Relaxed structures: V2PdSi2

Biaxial strain was applied to V2PdSi2 in the (001) plane. Positive strain is tensile. Indices refer to the conventional cell of the ordered crystal (P4/mbm). The atoms and the rest of the lattice relaxed, so that the only stress is the imposed one.

V2PdSi2 (P4/mbm), -0.75% biaxial strain in the (001) plane, relaxed in r2SCAN (VASP):
{"group": "P4/mbm", "cell": {"a": 6.21, "c": 3.436}, "sites": [["Pd", "2b", 0, 0, 0.5], ["Si", "4h", 0.1313, 0.3687, 0.5], ["V", "4g", 0.168, 0.668, 0]]}

V2PdSi2 (P4/mbm), -0.75% biaxial strain in the (001) plane, relaxed in PBEsol (GPAW):
{"group": "P4/mbm", "cell": {"a": 6.193, "c": 3.437}, "sites": [["Pd", "2b", 0, 0, 0.5], ["Si", "4h", 0.1317, 0.3683, 0.5], ["V", "4g", 0.1675, 0.6675, 0]]}

V2PdSi2 (P4/mbm), -1.5% biaxial strain in the (001) plane, relaxed in r2SCAN (VASP):
{"group": "P4/mbm", "cell": {"a": 6.163, "c": 3.471}, "sites": [["Pd", "2b", 0, 0, 0.5], ["Si", "4h", 0.1316, 0.3684, 0.5], ["V", "4g", 0.1677, 0.6677, 0]]}

V2PdSi2 (P4/mbm), -1.5% biaxial strain in the (001) plane, relaxed in PBEsol (GPAW):
{"group": "P4/mbm", "cell": {"a": 6.146, "c": 3.473}, "sites": [["Pd", "2b", 0, 0, 0.5], ["Si", "4h", 0.1321, 0.3679, 0.5], ["V", "4g", 0.1672, 0.6672, 0]]}

V2PdSi2 (P4/mbm), -2.25% biaxial strain in the (001) plane, relaxed in r2SCAN (VASP):
{"group": "P4/mbm", "cell": {"a": 6.116, "c": 3.504}, "sites": [["Pd", "2b", 0, 0, 0.5], ["Si", "4h", 0.132, 0.368, 0.5], ["V", "4g", 0.1673, 0.6673, 0]]}

V2PdSi2 (P4/mbm), -2.25% biaxial strain in the (001) plane, relaxed in PBEsol (GPAW):
{"group": "P4/mbm", "cell": {"a": 6.099, "c": 3.507}, "sites": [["Pd", "2b", 0, 0, 0.5], ["Si", "4h", 0.1324, 0.3676, 0.5], ["V", "4g", 0.1669, 0.6669, 0]]}

V2PdSi2 (P4/mbm), -2.25% biaxial strain in the (001) plane, other dimensions held, relaxed in r2SCAN (VASP):
{"group": "P4/mbm", "cell": {"a": 6.116, "c": 3.404}, "sites": [["Pd", "2b", 0, 0, 0.5], ["Si", "4h", 0.1313, 0.3687, 0.5], ["V", "4g", 0.1681, 0.6681, 0]]}

V2PdSi2 (P4/mbm), -2.25% biaxial strain in the (001) plane, other dimensions held, relaxed in PBEsol (GPAW):
{"group": "P4/mbm", "cell": {"a": 6.099, "c": 3.404}, "sites": [["Pd", "2b", 0, 0, 0.5], ["Si", "4h", 0.1317, 0.3683, 0.5], ["V", "4g", 0.1676, 0.6676, 0]]}
